Computed properties of Mn2Pd3Ni3 (P4mm)

Mn2Pd3Ni3 was built from Mn2Pt3Ni3 (P4mm; itself made from Ni3Fe by substitution) by replacing Pt by Pd.

Method
Structure relaxed by PBEsol in our DFT code. Also run on that structure: LDA (VASP). Relaxed separately: the machine-learned potential PET-OMat-S.

Computing times, on virtual CPUs of a shared Intel Xeon (Granite Rapids) server
Method | k-points | One run
PBEsol (our DFT code) | 10×10×5 | 2.3 min on 4 CPUs
LDA (VASP) | 10×10×5 | not given
PET-OMat-S | n/a | under 1 s on 1 CPU
One run is the wall time to compute the 8-atom cell from scratch, at fixed geometry with those k-points, plus any analysis of its bands, orbitals and charges, which differs between methods.

The density of states is a broadened average over interpolated bands, and can be 20% or more from the value at the Fermi level itself. The formation energy's elemental references include antiferromagnetic fcc Mn. Bulk Mn2Pd3Ni3 was computed with parallel spins. At its relaxed geometry under PBEsol, the lower of two antiparallel starts ends within 15 meV per magnetic atom, so the true order is left open.

Properties
Property | PBEsol | PET-OMat-S | LDA
Formation energy (eV/atom) | −0.095 | −0.158 | n/a
Spin moment per atom (μB) | 1.17 | n/a | 1.10
Volume per atom (Å³) | 12.59 | 13.22 | n/a
Bulk modulus (GPa) | n/a | 149 | n/a
Density of states at E_F (states/eV per atom) | 0.99 | n/a | 1.13

It has no band gap in PBEsol, and the states at the Fermi level are mainly Ni d, Pd d and Mn d.

Stability
At 0 K, PET-OMat-S finds no imaginary vibration in a supercell of 32 atoms.

Structure
The crystal is tetragonal (P4mm). Its primitive cell in fractional coordinates:
a, b, c = 3.724, 3.724, 7.262 Å; α, β, γ = 90°, 90°, 90°
Mn 0 0 0.0174
Mn 0 0 0.4832
Ni 0.5 0.5 0.4833
Ni 0.5 0 0.2611
Ni 0 0.5 0.2611
Pd 0.5 0.5 0.0163
Pd 0.5 0 0.7388
Pd 0 0.5 0.7388